Relaxed structures from a DFT study of interstitial H in ZrO2 (Pca21)

They can include metastable forms and reference structures, such as a clean host or a free molecule. Learned potentials proposed many of the starting structures, and made any amorphous part.

A periodic cell (HO64Zr32, net moment 1 μB), relaxed in HSE06:
97
Lattice="10.5722 0 0 5.2861 -10.1442 0 5.2861 0 -10.1948" pbc="T T T"
Zr 10.708 -8.96 -10.183
Zr 16.006 -8.949 -10.188
Zr 18.652 -6.257 -10.182
Zr 10.727 -3.885 -10.181
Zr 16.012 -3.888 -10.17
Zr 13.363 -1.196 -10.184
O 14.612 -9.962 -8.903
O 19.901 -9.979 -8.912
O 12.013 -5.296 -8.923
O 17.312 -5.228 -8.905
O 14.641 -4.962 -8.917
O 9.375 -4.91 -8.906
O 6.668 -0.243 -8.92
O 11.981 -0.173 -8.909
O 11.263 -7.986 -8.367
O 16.534 -7.918 -8.393
O 8.632 -7.279 -8.378
O 13.846 -7.331 -8.399
O 11.284 -2.885 -8.384
O 8.638 -2.197 -8.383
O 13.924 -2.232 -8.386
O 5.981 -2.899 -8.348
H 13.397 -6.719 -7.763
Zr 12.971 -9.127 -7.612
Zr 18.31 -8.956 -7.632
Zr 10.393 -6.28 -7.633
Zr 15.738 -6.219 -7.577
Zr 7.778 -3.88 -7.63
Zr 13.051 -3.937 -7.622
Zr 5.065 -1.22 -7.636
Zr 10.408 -1.201 -7.638
O 9.109 -9.956 -6.368
O 6.526 -5.241 -6.35
O 11.754 -5.216 -6.362
O 9.132 -4.904 -6.365
O 6.476 -0.211 -6.365
O 11.752 -0.162 -6.362
O 14.399 -9.99 -6.35
O 14.523 -4.722 -6.298
O 12.475 -7.971 -5.871
O 7.2 -7.93 -5.837
O 9.845 -7.269 -5.821
O 15.16 -7.253 -5.841
O 7.219 -2.871 -5.818
O 12.494 -2.856 -5.829
O 9.849 -2.207 -5.841
O 4.582 -2.139 -5.786
Zr 13.395 -6.231 -5.158
Zr 10.736 -8.948 -5.091
Zr 16.01 -8.949 -5.081
Zr 8.09 -6.253 -5.082
Zr 5.452 -3.859 -5.071
Zr 10.731 -3.876 -5.081
Zr 8.094 -1.204 -5.061
Zr 13.37 -1.185 -5.081
O 9.36 -9.955 -3.809
O 14.66 -9.979 -3.806
O 6.712 -5.235 -3.814
O 11.993 -5.241 -3.817
O 9.358 -4.893 -3.82
O 14.643 -4.888 -3.789
O 6.723 -0.164 -3.816
O 12.006 -0.162 -3.812
O 6.008 -7.931 -3.294
O 11.28 -7.94 -3.287
O 8.637 -7.259 -3.264
O 13.945 -7.304 -3.306
O 11.288 -2.86 -3.278
O 6.004 -2.847 -3.26
O 3.35 -2.195 -3.263
O 8.652 -2.203 -3.276
Zr 5.087 -6.266 -2.555
Zr 10.42 -6.25 -2.56
Zr 7.75 -3.871 -2.555
Zr 7.758 -8.95 -2.541
Zr 13.049 -8.945 -2.544
Zr 13.043 -3.895 -2.547
Zr 5.111 -1.17 -2.54
Zr 10.413 -1.186 -2.527
O 9.124 -9.97 -1.262
O 14.406 -9.976 -1.262
O 6.487 -5.25 -1.278
O 11.761 -5.248 -1.257
O 3.835 -4.901 -1.254
O 9.131 -4.876 -1.288
O 1.197 -0.167 -1.263
O 6.477 -0.175 -1.259
O 7.184 -7.938 -0.74
O 12.477 -7.936 -0.737
O 4.547 -7.284 -0.739
O 9.821 -7.271 -0.732
O 1.911 -2.876 -0.724
O 7.207 -2.885 -0.728
O 4.563 -2.204 -0.724
O 9.85 -2.201 -0.718
Zr 8.062 -6.225 -0.098
Zr 2.8 -1.202 -0.01

A periodic cell (HO64Zr32, charge -1), relaxed in HSE06:
97
Lattice="10.5722 0 0 5.2861 -10.1442 0 5.2861 0 -10.1948" pbc="T T T"
Zr 10.722 -8.96 -10.19
Zr 18.64 -6.26 -10.189
Zr 8.081 -1.223 -10.166
Zr 13.339 -1.18 -10.164
Zr 15.904 -8.854 -10.075
O 17.281 -5.229 -8.952
O 14.689 -10.11 -8.899
O 19.953 -9.981 -8.901
O 12.007 -5.289 -8.942
O 14.599 -4.955 -8.911
O 9.363 -4.913 -8.923
O 6.744 -0.157 -8.903
O 12.021 -0.158 -8.881
O 14.157 -7.62 -8.807
O 11.345 -7.915 -8.392
O 8.669 -7.288 -8.39
O 5.979 -2.867 -8.392
O 11.295 -2.897 -8.396
O 8.637 -2.258 -8.369
O 13.919 -2.221 -8.363
O 16.603 -7.914 -8.311
Zr 18.335 -8.951 -7.624
Zr 13.056 -8.946 -7.642
Zr 10.401 -6.253 -7.65
Zr 15.546 -6.283 -7.567
Zr 7.734 -3.918 -7.647
Zr 13.05 -3.933 -7.643
Zr 5.111 -1.199 -7.62
Zr 10.429 -1.231 -7.625
H 13.572 -6.416 -7.143
O 9.133 -9.953 -6.354
O 14.426 -9.948 -6.361
O 6.483 -5.273 -6.384
O 11.743 -5.195 -6.376
O 9.121 -4.896 -6.383
O 6.498 -0.192 -6.366
O 14.52 -4.673 -6.287
O 11.778 -0.188 -6.35
O 7.221 -7.97 -5.805
O 12.483 -7.999 -5.808
O 9.859 -7.267 -5.848
O 15.178 -7.257 -5.76
O 7.207 -2.872 -5.83
O 12.481 -2.845 -5.839
O 9.839 -2.187 -5.819
O 4.597 -2.126 -5.782
Zr 13.39 -6.241 -5.188
Zr 10.731 -8.962 -5.092
Zr 16.028 -8.992 -5.07
Zr 8.069 -6.258 -5.115
Zr 5.462 -3.866 -5.078
Zr 10.721 -3.865 -5.088
Zr 8.078 -1.169 -5.089
Zr 13.384 -1.193 -5.082
O 12.001 -5.236 -3.86
O 9.361 -9.962 -3.788
O 14.646 -9.985 -3.805
O 6.712 -5.234 -3.832
O 9.341 -4.881 -3.841
O 14.642 -4.912 -3.804
O 6.715 -0.173 -3.796
O 12.003 -0.178 -3.804
O 5.985 -7.95 -3.292
O 11.273 -7.935 -3.312
O 8.619 -7.269 -3.329
O 13.903 -7.293 -3.278
O 5.986 -2.852 -3.25
O 11.268 -2.87 -3.277
O 3.339 -2.209 -3.275
O 8.626 -2.206 -3.286
Zr 5.08 -6.283 -2.561
Zr 10.402 -6.246 -2.611
Zr 13.041 -3.904 -2.562
Zr 7.755 -8.95 -2.548
Zr 13.002 -8.937 -2.51
Zr 7.737 -3.876 -2.55
Zr 5.107 -1.164 -2.502
Zr 10.379 -1.196 -2.522
O 14.369 -9.978 -1.252
O 6.464 -5.243 -1.294
O 11.751 -5.247 -1.301
O 3.821 -4.91 -1.267
O 9.118 -4.887 -1.28
O 1.154 -0.177 -1.253
O 9.058 -9.981 -1.233
O 6.412 -0.139 -1.225
O 9.836 -7.283 -0.907
O 7.15 -7.921 -0.806
O 12.446 -7.927 -0.696
O 4.535 -7.296 -0.745
O 1.895 -2.885 -0.739
O 7.192 -2.861 -0.733
O 4.541 -2.232 -0.735
O 9.827 -2.21 -0.725
Zr 8.094 -6.284 -0.067
Zr 5.438 -3.905 -0.008
Zr 10.723 -3.898 -0.003

A periodic cell (HO64Zr32, net moment 1 μB), relaxed in HSE06:
97
Lattice="10.5722 0 0 5.2861 -10.1442 0 5.2861 0 -10.1948" pbc="T T T"
Zr 16.038 -8.948 -10.184
Zr 16.031 -3.866 -10.19
Zr 8.087 -1.175 -10.183
O 9.371 -4.86 -8.954
O 14.664 -9.96 -8.917
O 19.941 -9.949 -8.928
O 12.013 -5.231 -8.925
O 17.306 -5.227 -8.907
O 14.657 -4.879 -8.926
O 12.021 -0.164 -8.903
O 6.722 -0.142 -8.92
O 11.297 -7.91 -8.411
O 16.605 -7.923 -8.378
O 13.959 -7.259 -8.406
O 11.291 -2.858 -8.393
O 6.01 -2.848 -8.383
O 8.642 -2.179 -8.368
O 13.939 -2.188 -8.384
O 8.675 -7.246 -8.349
Zr 10.43 -6.192 -7.766
Zr 13.066 -8.921 -7.653
Zr 15.707 -6.238 -7.655
Zr 10.418 -1.165 -7.65
Zr 18.362 -8.953 -7.643
Zr 7.764 -3.857 -7.62
Zr 13.054 -3.853 -7.643
Zr 5.126 -1.156 -7.649
O 9.181 -9.954 -6.376
O 14.46 -9.923 -6.376
O 6.476 -5.228 -6.356
O 11.732 -5.243 -6.372
O 9.123 -4.926 -6.39
O 14.414 -4.884 -6.38
O 6.572 -0.23 -6.374
O 11.805 -0.155 -6.368
O 12.503 -7.869 -5.909
O 9.857 -2.186 -5.852
O 7.288 -7.93 -5.824
O 15.186 -7.259 -5.844
O 7.223 -2.88 -5.801
O 12.502 -2.859 -5.84
O 4.58 -2.184 -5.84
O 9.968 -7.216 -5.738
H 10.696 -6.665 -5.44
Zr 16.038 -8.953 -5.093
Zr 13.429 -6.255 -5.099
Zr 8.033 -6.213 -5.069
Zr 5.447 -3.853 -5.075
Zr 10.731 -3.849 -5.096
Zr 13.395 -1.161 -5.1
Zr 8.119 -1.15 -5.092
Zr 10.889 -9.091 -4.995
O 9.337 -9.983 -3.797
O 14.666 -9.983 -3.829
O 12.004 -5.276 -3.833
O 6.721 -5.246 -3.812
O 9.37 -4.902 -3.841
O 14.656 -4.905 -3.825
O 12.007 -0.179 -3.822
O 6.664 -0.362 -3.711
O 11.296 -7.962 -3.264
O 6.016 -7.937 -3.293
O 8.642 -7.254 -3.271
O 13.962 -7.283 -3.309
O 11.293 -2.881 -3.293
O 3.36 -2.229 -3.312
O 8.672 -2.219 -3.285
O 5.974 -2.924 -3.238
Zr 7.779 -8.955 -2.555
Zr 13.04 -8.974 -2.573
Zr 13.049 -3.892 -2.558
Zr 5.12 -6.261 -2.54
Zr 10.402 -6.256 -2.535
Zr 7.767 -3.866 -2.544
Zr 5.098 -1.2 -2.518
Zr 10.419 -1.186 -2.545
O 9.132 -9.962 -1.256
O 14.437 -9.97 -1.282
O 6.498 -5.242 -1.269
O 11.778 -5.241 -1.266
O 3.842 -4.898 -1.287
O 9.143 -4.89 -1.28
O 1.214 -0.168 -1.275
O 6.49 -0.168 -1.233
O 7.217 -7.932 -0.746
O 12.509 -7.927 -0.732
O 4.573 -7.253 -0.724
O 9.863 -7.266 -0.737
O 1.929 -2.857 -0.749
O 7.222 -2.857 -0.736
O 4.558 -2.196 -0.715
O 9.86 -2.193 -0.733
Zr 5.46 -8.946 -0.014
Zr 8.106 -6.255 -0.014
Zr 13.369 -6.251 -0.002
Zr 5.463 -3.861 -0.024
Zr 8.098 -1.162 -0.005

A periodic cell (HO64Zr32, charge +1), relaxed in DD-RSH-CAM:
97
Lattice="10.5722 0 0 5.2861 -10.1442 0 5.2861 0 -10.1948" pbc="T T T"
Zr 10.739 -8.936 -10.17
Zr 16.019 -8.949 -10.174
Zr 13.388 -6.256 -10.184
Zr 18.645 -6.247 -10.188
Zr 16.022 -3.868 -10.179
Zr 8.075 -1.181 -10.166
Zr 13.38 -1.175 -10.181
O 9.382 -4.876 -8.953
O 14.682 -9.977 -8.908
O 19.96 -9.977 -8.906
O 12.022 -5.218 -8.912
O 17.323 -5.215 -8.899
O 14.675 -4.904 -8.913
O 6.748 -0.127 -8.901
O 12.034 -0.148 -8.913
O 11.316 -7.897 -8.398
O 16.611 -7.906 -8.407
O 8.69 -7.272 -8.381
O 13.956 -7.287 -8.406
O 6.027 -2.83 -8.413
O 11.31 -2.843 -8.413
O 8.663 -2.207 -8.397
O 13.952 -2.214 -8.403
Zr 10.426 -6.191 -7.763
Zr 13.072 -8.935 -7.619
Zr 18.346 -8.942 -7.64
Zr 15.701 -6.251 -7.635
Zr 7.767 -3.862 -7.619
Zr 13.062 -3.858 -7.63
Zr 5.131 -1.185 -7.646
Zr 10.421 -1.177 -7.641
O 14.427 -9.981 -6.362
O 9.095 -4.957 -6.389
O 14.383 -4.913 -6.363
O 6.517 -0.205 -6.361
O 11.786 -0.145 -6.363
O 9.164 -9.935 -6.342
O 11.715 -5.268 -6.348
O 6.442 -5.21 -6.346
O 7.267 -7.9 -5.859
O 15.151 -7.297 -5.861
O 12.492 -2.855 -5.861
O 4.558 -2.201 -5.868
O 9.851 -2.228 -5.875
O 12.488 -7.943 -5.823
O 9.958 -7.24 -5.759
O 7.21 -2.861 -5.838
H 10.677 -6.677 -5.439
Zr 16.043 -8.951 -5.074
Zr 13.42 -6.274 -5.07
Zr 5.435 -3.852 -5.07
Zr 10.741 -3.861 -5.072
Zr 8.135 -1.206 -5.092
Zr 13.387 -1.186 -5.079
Zr 10.803 -9.105 -5.037
Zr 8.019 -6.21 -5.05
O 9.412 -10.018 -3.795
O 14.705 -9.991 -3.815
O 6.748 -5.201 -3.799
O 12.04 -5.241 -3.817
O 9.403 -4.927 -3.831
O 14.691 -4.928 -3.818
O 6.77 -0.166 -3.814
O 12.059 -0.141 -3.808
O 6.033 -7.899 -3.321
O 11.305 -7.932 -3.311
O 8.658 -7.283 -3.303
O 13.964 -7.299 -3.298
O 6.02 -2.841 -3.297
O 11.31 -2.843 -3.319
O 3.383 -2.241 -3.328
O 8.681 -2.224 -3.316
Zr 7.775 -8.933 -2.52
Zr 13.063 -8.938 -2.521
Zr 5.129 -6.26 -2.515
Zr 10.41 -6.274 -2.521
Zr 7.781 -3.857 -2.523
Zr 13.051 -3.881 -2.537
Zr 5.12 -1.21 -2.499
Zr 10.426 -1.185 -2.523
O 9.1 -9.984 -1.253
O 14.398 -9.977 -1.262
O 6.471 -5.209 -1.261
O 11.75 -5.222 -1.258
O 3.816 -4.914 -1.279
O 9.114 -4.91 -1.269
O 1.175 -0.138 -1.256
O 6.466 -0.144 -1.265
O 7.19 -7.9 -0.763
O 12.485 -7.909 -0.761
O 9.836 -7.293 -0.757
O 1.905 -2.833 -0.773
O 7.193 -2.824 -0.77
O 4.539 -2.213 -0.755
O 9.835 -2.216 -0.761
O 4.555 -7.274 -0.736
Zr 5.456 -3.85 -0.006

A periodic cell (HO64Zr32, net moment 1 μB), relaxed in DD-RSH-CAM:
97
Lattice="10.5722 0 0 5.2861 -10.1442 0 5.2861 0 -10.1948" pbc="T T T"
Zr 10.704 -8.956 -10.17
Zr 16.006 -8.945 -10.176
Zr 18.648 -6.264 -10.167
Zr 10.725 -3.88 -10.167
Zr 16.009 -3.881 -10.154
Zr 8.083 -1.207 -10.19
Zr 13.361 -1.197 -10.169
O 14.634 -9.974 -8.894
O 19.926 -9.997 -8.907
O 12.036 -5.274 -8.915
O 17.336 -5.209 -8.897
O 14.665 -4.979 -8.908
O 9.4 -4.928 -8.899
O 6.691 -0.226 -8.911
O 12.003 -0.155 -8.901
O 11.272 -7.967 -8.387
O 16.545 -7.897 -8.415
O 8.643 -7.3 -8.398
O 13.847 -7.342 -8.408
O 5.995 -2.877 -8.37
O 11.299 -2.861 -8.405
O 13.937 -2.252 -8.406
O 8.654 -2.22 -8.407
H 13.405 -6.732 -7.77
Zr 12.972 -9.124 -7.593
Zr 18.312 -8.951 -7.62
Zr 10.394 -6.287 -7.619
Zr 15.748 -6.223 -7.563
Zr 7.78 -3.873 -7.615
Zr 13.055 -3.929 -7.607
Zr 5.067 -1.225 -7.624
Zr 10.408 -1.203 -7.626
O 9.083 -9.973 -6.361
O 11.739 -5.203 -6.358
O 9.111 -4.922 -6.358
O 6.448 -0.19 -6.361
O 11.724 -0.141 -6.357
O 14.373 -10.012 -6.341
O 6.509 -5.225 -6.344
O 14.503 -4.735 -6.286
O 12.46 -7.953 -5.887
O 7.185 -7.908 -5.861
O 15.146 -7.274 -5.859
O 12.48 -2.831 -5.853
O 9.835 -2.232 -5.864
O 9.831 -7.289 -5.842
O 7.204 -2.848 -5.84
O 4.569 -2.156 -5.806
Zr 10.733 -8.942 -5.075
Zr 16.008 -8.943 -5.064
Zr 8.086 -6.258 -5.069
Zr 13.396 -6.237 -5.149
Zr 5.447 -3.859 -5.064
Zr 10.734 -3.873 -5.068
Zr 13.37 -1.19 -5.066
Zr 8.092 -1.209 -5.046
O 9.387 -9.975 -3.8
O 14.687 -10.001 -3.799
O 6.737 -5.215 -3.807
O 12.017 -5.224 -3.808
O 9.384 -4.913 -3.815
O 14.668 -4.908 -3.776
O 6.749 -0.145 -3.809
O 12.033 -0.142 -3.804
O 6.024 -7.91 -3.314
O 11.294 -7.919 -3.304
O 8.654 -7.282 -3.289
O 13.961 -7.326 -3.328
O 6.02 -2.825 -3.283
O 11.304 -2.838 -3.302
O 3.366 -2.22 -3.288
O 8.669 -2.229 -3.3
Zr 7.761 -8.943 -2.528
Zr 13.054 -8.939 -2.531
Zr 5.089 -6.276 -2.539
Zr 10.42 -6.256 -2.543
Zr 7.75 -3.868 -2.54
Zr 13.046 -3.892 -2.535
Zr 5.113 -1.178 -2.525
Zr 10.415 -1.191 -2.513
O 9.098 -9.988 -1.254
O 14.38 -9.995 -1.256
O 6.462 -5.235 -1.267
O 9.107 -4.893 -1.282
O 6.452 -0.158 -1.254
O 1.171 -0.148 -1.256
O 11.736 -5.228 -1.249
O 3.809 -4.92 -1.244
O 7.169 -7.917 -0.76
O 12.46 -7.914 -0.76
O 4.529 -7.307 -0.76
O 9.805 -7.292 -0.747
O 1.895 -2.852 -0.748
O 7.191 -2.86 -0.75
O 4.546 -2.226 -0.746
O 9.835 -2.223 -0.74
Zr 8.055 -6.225 -0.089

A periodic cell (HO64Zr32, charge -1), relaxed in DD-RSH-CAM:
97
Lattice="10.5722 0 0 5.2861 -10.1442 0 5.2861 0 -10.1948" pbc="T T T"
Zr 10.719 -8.955 -10.175
Zr 18.641 -6.265 -10.173
Zr 10.721 -3.897 -10.189
Zr 16.007 -3.889 -10.186
Zr 8.079 -1.227 -10.151
Zr 15.899 -8.847 -10.062
Zr 13.336 -1.185 -10.15
O 17.315 -5.198 -8.953
O 14.715 -10.125 -8.897
O 19.979 -10 -8.895
O 12.031 -5.263 -8.939
O 14.624 -4.971 -8.9
O 9.392 -4.933 -8.915
O 6.772 -0.135 -8.896
O 12.048 -0.137 -8.873
O 14.164 -7.637 -8.813
O 11.362 -7.893 -8.415
O 8.688 -7.309 -8.413
O 11.312 -2.873 -8.419
O 5.995 -2.844 -8.413
O 8.654 -2.278 -8.393
O 13.936 -2.242 -8.386
O 16.618 -7.889 -8.336
Zr 13.055 -8.936 -7.623
Zr 18.337 -8.942 -7.61
Zr 10.408 -6.258 -7.637
Zr 15.556 -6.287 -7.552
Zr 7.741 -3.908 -7.631
Zr 13.055 -3.926 -7.631
Zr 5.115 -1.204 -7.606
Zr 10.434 -1.235 -7.612
H 13.566 -6.418 -7.146
O 14.399 -9.968 -6.353
O 6.461 -5.254 -6.38
O 11.733 -5.183 -6.371
O 9.099 -4.918 -6.378
O 6.474 -0.174 -6.359
O 9.108 -9.972 -6.346
O 14.5 -4.689 -6.266
O 11.754 -0.169 -6.342
O 9.846 -7.289 -5.873
O 7.188 -2.853 -5.852
O 12.467 -2.825 -5.865
O 12.464 -7.989 -5.815
O 7.206 -7.948 -5.826
O 15.161 -7.281 -5.777
O 9.823 -2.213 -5.842
O 4.581 -2.146 -5.805
Zr 13.389 -6.253 -5.174
Zr 10.726 -8.959 -5.077
Zr 16.025 -8.99 -5.053
Zr 8.068 -6.263 -5.102
Zr 5.453 -3.865 -5.067
Zr 10.723 -3.862 -5.074
Zr 8.075 -1.177 -5.076
Zr 13.381 -1.201 -5.069
O 12.026 -5.218 -3.854
O 9.384 -9.984 -3.78
O 14.674 -10.011 -3.801
O 6.739 -5.213 -3.83
O 9.369 -4.902 -3.833
O 14.668 -4.933 -3.791
O 6.74 -0.154 -3.79
O 12.03 -0.157 -3.799
O 8.635 -7.293 -3.353
O 6.002 -7.928 -3.312
O 11.282 -7.916 -3.325
O 13.916 -7.316 -3.299
O 6 -2.832 -3.275
O 11.284 -2.847 -3.302
O 3.353 -2.233 -3.3
O 8.641 -2.229 -3.309
Zr 10.404 -6.253 -2.593
Zr 7.759 -8.944 -2.534
Zr 13.001 -8.93 -2.495
Zr 5.082 -6.29 -2.545
Zr 7.736 -3.87 -2.536
Zr 13.044 -3.899 -2.549
Zr 5.111 -1.171 -2.487
Zr 10.381 -1.204 -2.508
O 6.437 -5.223 -1.288
O 11.723 -5.224 -1.295
O 3.794 -4.93 -1.258
O 9.088 -4.908 -1.269
O 9.028 -10.004 -1.231
O 14.339 -9.999 -1.247
O 1.124 -0.154 -1.247
O 6.384 -0.118 -1.219
O 9.813 -7.305 -0.918
O 7.136 -7.899 -0.822
O 4.519 -7.32 -0.766
O 12.451 -2.86 -0.763
O 7.174 -2.836 -0.756
O 4.524 -2.251 -0.756
O 12.43 -7.9 -0.718
O 9.811 -2.233 -0.749
Zr 8.088 -6.291 -0.047

A periodic cell (HO64Zr32, net moment 1 μB), relaxed in DD-RSH-CAM:
97
Lattice="10.5722 0 0 5.2861 -10.1442 0 5.2861 0 -10.1948" pbc="T T T"
Zr 10.747 -8.943 -10.194
Zr 16.036 -8.939 -10.17
Zr 18.652 -6.257 -10.184
Zr 16.028 -3.861 -10.173
Zr 8.084 -1.182 -10.167
Zr 13.381 -1.167 -10.186
O 14.69 -9.978 -8.911
O 19.967 -9.969 -8.922
O 12.035 -5.216 -8.913
O 17.332 -5.21 -8.896
O 9.399 -4.88 -8.95
O 14.682 -4.899 -8.919
O 6.748 -0.124 -8.91
O 12.045 -0.146 -8.895
O 11.318 -7.889 -8.435
O 16.62 -7.9 -8.4
O 8.695 -7.266 -8.37
O 13.975 -7.287 -8.429
O 6.024 -2.825 -8.404
O 11.307 -2.836 -8.414
O 8.66 -2.201 -8.389
O 13.954 -2.209 -8.407
Zr 10.44 -6.195 -7.755
Zr 13.072 -8.919 -7.634
Zr 18.363 -8.948 -7.633
Zr 15.709 -6.242 -7.642
Zr 7.763 -3.85 -7.605
Zr 13.059 -3.847 -7.629
Zr 5.13 -1.165 -7.632
Zr 10.421 -1.169 -7.638
O 9.15 -9.98 -6.378
O 14.439 -9.944 -6.368
O 11.705 -5.218 -6.363
O 9.094 -4.942 -6.386
O 14.387 -4.905 -6.371
O 6.552 -0.213 -6.361
O 11.779 -0.134 -6.36
O 6.45 -5.211 -6.347
O 12.492 -7.847 -5.928
O 15.172 -7.279 -5.866
O 12.485 -2.835 -5.863
O 4.563 -2.207 -5.862
O 9.842 -2.208 -5.873
O 7.276 -7.91 -5.848
O 9.956 -7.227 -5.755
O 7.209 -2.86 -5.822
H 10.676 -6.668 -5.439
Zr 16.032 -8.946 -5.081
Zr 13.428 -6.262 -5.08
Zr 8.03 -6.216 -5.055
Zr 5.445 -3.846 -5.061
Zr 10.73 -3.843 -5.078
Zr 8.114 -1.159 -5.086
Zr 13.394 -1.167 -5.087
Zr 10.887 -9.081 -4.978
O 9.353 -10.001 -3.788
O 14.68 -10.001 -3.825
O 12.033 -5.254 -3.821
O 6.746 -5.228 -3.801
O 9.398 -4.924 -3.836
O 14.685 -4.926 -3.82
O 12.026 -0.16 -3.817
O 6.688 -0.341 -3.701
O 6.032 -7.917 -3.317
O 11.313 -7.941 -3.276
O 8.659 -7.275 -3.294
O 13.977 -7.306 -3.327
O 5.989 -2.906 -3.258
O 11.307 -2.856 -3.312
O 3.376 -2.251 -3.334
O 8.686 -2.24 -3.313
Zr 13.041 -8.966 -2.556
Zr 7.783 -8.952 -2.544
Zr 5.122 -6.269 -2.526
Zr 10.405 -6.259 -2.519
Zr 7.77 -3.858 -2.531
Zr 13.053 -3.887 -2.542
Zr 5.107 -1.199 -2.516
Zr 10.417 -1.192 -2.529
O 14.411 -9.989 -1.276
O 6.471 -5.223 -1.26
O 11.75 -5.221 -1.256
O 3.817 -4.92 -1.28
O 9.116 -4.911 -1.276
O 1.188 -0.15 -1.269
O 9.107 -9.984 -1.249
O 6.465 -0.148 -1.222
O 7.204 -7.91 -0.77
O 12.497 -7.907 -0.751
O 9.846 -7.288 -0.759
O 1.914 -2.836 -0.769
O 7.205 -2.833 -0.761
O 9.843 -2.217 -0.758
O 4.56 -7.277 -0.743
O 4.542 -2.217 -0.741
Zr 8.105 -6.261 0.001
Zr 5.461 -3.852 -0.011
